Crystal record: Ta3Ti5 (R32)

This crystal was derived from W (Pm-3n) by replacing 37.5% of the W by Ta in an ordered pattern, then replacing W by Ti.

The geometry is from r2SCAN (VASP, 450 eV cutoff) under symmetry constraints. Values from PBEsol (VASP) and the machine-learned potential MACE-MPA-0 follow a separate relaxation.

Computing times, on virtual CPUs of a shared Intel Xeon server
Method | k-points | One run
r2SCAN (VASP) | 8×8×8 | not given
PBEsol (VASP) | 8×8×8 | not given
LAK (VASP) | 8×8×8 | not given
MACE-MPA-0 | n/a | under 1 s on 1 CPU
PBEsol+DMFT (w2dynamics) | 8×8×8 | 15 min on 8 CPUs
One run is the wall time to compute the 8-atom cell from scratch, at fixed geometry with those k-points, plus any analysis of its bands, orbitals and charges, which differs between methods. DMFT's k-points and times are for primitive cells, which can have fewer atoms, and one run covers its bands and all the iterations of its loop.

Optical values are for the mean permittivity over polarisations, from direct transitions, broadened by 0.1 eV or more, and lack excitons, local fields and phonons. They have a k-mesh of their own (12×12×12), which can leave them a few per cent off. Free electrons have Gaussian fillings of 0.2 eV here, and an assumed damping of 0.1 eV. In tests on known metals, the reflectance of orange or red light was typically 5 points off, but up to 30 in coloured ones such as copper and gold. In tests on known crystals, the index and extinction at 193 nm were typically 0.1 off, and at times 0.6. The density of states is a broadened average over interpolated bands, and can be 20% or more from the value at the Fermi level itself.

The crystal is trigonal (R32). Its primitive cell in POSCAR format:
Ta3Ti5
1.0
5.2074 0.143 0.143
0.143 5.2074 -0.143
0.143 -0.143 5.2074
Ti Ta
5 3
Direct
0.9769 0.0231 0.0231
0.5231 0.4769 0.4769
0.75 0.9681 0.5319
0.4681 0.25 0.9681
0.0319 0.5319 0.25
0.25 0.9948 0.5052
0.4948 0.75 0.9948
0.0052 0.5052 0.75

Property | r2SCAN | PBEsol | MACE-MPA-0
Formation energy (eV/atom) | 0.109 | 0.090 | 0.104
Volume per atom (Å³) | 17.61 | 16.99 | 17.76
Reflectance at 589 nm (%) | 59.1 | 62.0 | n/a
Refractive index at 589 nm | 3.19 | 3.10 | n/a
Extinction coefficient at 193 nm | 2.44 | 2.45 | n/a
Bulk modulus (GPa) | n/a | n/a | 129
Density of states at E_F (states/eV per atom) | 1.40 | 1.46 | n/a

It has no band gap in r2SCAN, and the states at the Fermi level are mainly Ti d and Ta d. Dynamical mean-field theory (PBEsol+DMFT in w2dynamics; U = 3.7 eV and J = 0.57 eV on Ti d) describes the paramagnet at 600 K. Such results depend on U and J. The paramagnet is a Fermi liquid. It has a mass enhancement of 1.1 and no large unscreened d moment.

At 0 K, MACE-MPA-0 finds no imaginary vibration in a supercell of 64 atoms. In r2SCAN it is unstable against its elements.